Relaxed structures: Ti3Ru

Films of Ti3Ru with (110) faces were cut to different thicknesses. Each has the bulk's composition, and bare surfaces. The in-plane lattice was held at the bulk's, and all atoms relaxed.

Ti3Ru (P4/mmm), relaxed in r2SCAN+SOC:
{"group": "P4/mmm", "cell": {"a": 3.065, "c": 6.722}, "sites": [["Ru", "1b", 0, 0, 0.5], ["Ti", "1a", 0, 0, 0], ["Ti", "2h", 0.5, 0.5, 0.275]]}

The (110) surface of Ti3Ru (P4/mmm), 4.3 Å film, relaxed in r2SCAN:
8
Lattice="6.7238 0 0 0 4.3332 0 0 0 15.1487" pbc="T T F"
Ti 1.894 0 6.572
Ti 4.83 0 6.572
Ru 3.362 2.167 6.599
Ti 0 2.167 6.72
Ti 0 0 8.429
Ru 3.362 0 8.55
Ti 1.894 2.167 8.576
Ti 4.83 2.167 8.576

The (110) surface of Ti3Ru (P4/mmm), 4.3 Å film, relaxed in PBEsol:
8
Lattice="6.6398 0 0 0 4.2967 0 0 0 15.1487" pbc="T T F"
Ti 1.859 0 6.561
Ti 4.781 0 6.561
Ru 3.32 2.148 6.608
Ti 0 2.148 6.729
Ti 0 0 8.419
Ru 3.32 0 8.54
Ti 1.859 2.148 8.587
Ti 4.781 2.148 8.587

The (110) surface of Ti3Ru (P4/mmm), 4.3 Å film, relaxed in r2SCAN+SOC:
8
Lattice="6.7216 0 0 0 4.334 0 0 0 15.1487" pbc="T T F"
Ti 1.894 0 6.571
Ti 4.828 0 6.571
Ru 3.361 2.167 6.599
Ti 0 2.167 6.72
Ti 0 0 8.429
Ru 3.361 0 8.549
Ti 1.894 2.167 8.578
Ti 4.828 2.167 8.578

The (110) surface of Ti3Ru (P4/mmm), 6.4 Å film, relaxed in r2SCAN:
12
Lattice="6.7238 0 0 0 4.3332 0 0 0 17.2973" pbc="T T F"
Ti 1.926 0 6.532
Ti 4.798 0 6.532
Ru 3.362 2.167 6.606
Ti 0 2.167 6.662
Ti 0 0 8.649
Ru 3.362 0 8.649
Ti 1.813 2.167 8.649
Ti 4.911 2.167 8.649
Ti 0 2.167 10.636
Ru 3.362 2.167 10.691
Ti 1.926 0 10.765
Ti 4.798 0 10.765

The (110) surface of Ti3Ru (P4/mmm), 6.4 Å film, relaxed in PBEsol:
12
Lattice="6.6398 0 0 0 4.2967 0 0 0 17.2973" pbc="T T F"
Ti 1.89 0 6.537
Ti 4.75 0 6.537
Ru 3.32 2.148 6.62
Ti 0 2.148 6.669
Ti 0 0 8.649
Ru 3.32 0 8.649
Ti 1.776 2.148 8.649
Ti 4.864 2.148 8.649
Ti 0 2.148 10.629
Ru 3.32 2.148 10.677
Ti 1.89 0 10.76
Ti 4.75 0 10.76

The (110) surface of Ti3Ru (P4/mmm), 6.4 Å film, relaxed in r2SCAN+SOC:
12
Lattice="6.7216 0 0 0 4.334 0 0 0 17.2973" pbc="T T F"
Ti 1.924 0 6.53
Ti 4.797 0 6.53
Ru 3.361 2.167 6.607
Ti 0 2.167 6.66
Ti 0 0 8.649
Ru 3.361 0 8.649
Ti 1.812 2.167 8.649
Ti 4.909 2.167 8.649
Ti 0 2.167 10.637
Ru 3.361 2.167 10.691
Ti 1.924 0 10.767
Ti 4.797 0 10.767

The (110) surface of Ti3Ru (P4/mmm), 8.6 Å film, relaxed in r2SCAN:
16
Lattice="6.7238 0 0 0 4.3332 0 0 0 19.446" pbc="T T F"
Ti 1.955 0 6.524
Ti 4.768 0 6.524
Ti 0 2.167 6.576
Ru 3.362 2.167 6.615
Ti 0 0 8.426
Ru 3.362 0 8.642
Ti 1.766 2.167 8.622
Ti 4.958 2.167 8.622
Ti 1.766 0 10.824
Ti 4.958 0 10.824
Ru 3.362 2.167 10.804
Ti 0 2.167 11.02
Ru 3.362 0 12.831
Ti 0 0 12.87
Ti 1.955 2.167 12.922
Ti 4.768 2.167 12.922

The (110) surface of Ti3Ru (P4/mmm), 8.6 Å film, relaxed in PBEsol:
16
Lattice="6.6398 0 0 0 4.2967 0 0 0 19.446" pbc="T T F"
Ti 1.916 0 6.539
Ti 4.724 0 6.539
Ti 0 2.148 6.608
Ru 3.32 2.148 6.634
Ti 0 0 8.463
Ti 1.739 2.148 8.642
Ti 4.901 2.148 8.642
Ru 3.32 0 8.651
Ti 1.739 0 10.804
Ti 4.901 0 10.804
Ru 3.32 2.148 10.795
Ti 0 2.148 10.983
Ti 0 0 12.838
Ru 3.32 0 12.812
Ti 1.916 2.148 12.907
Ti 4.724 2.148 12.907

The (110) surface of Ti3Ru (P4/mmm), 8.6 Å film, relaxed in r2SCAN+SOC:
16
Lattice="6.7216 0 0 0 4.334 0 0 0 19.446" pbc="T T F"
Ti 1.954 0 6.524
Ti 4.768 0 6.524
Ti 0 2.167 6.577
Ru 3.361 2.167 6.614
Ti 0 0 8.43
Ru 3.361 0 8.642
Ti 1.767 2.167 8.622
Ti 4.955 2.167 8.622
Ti 1.767 0 10.824
Ti 4.955 0 10.824
Ru 3.361 2.167 10.803
Ti 0 2.167 11.016
Ru 3.361 0 12.832
Ti 0 0 12.869
Ti 1.954 2.167 12.922
Ti 4.768 2.167 12.922
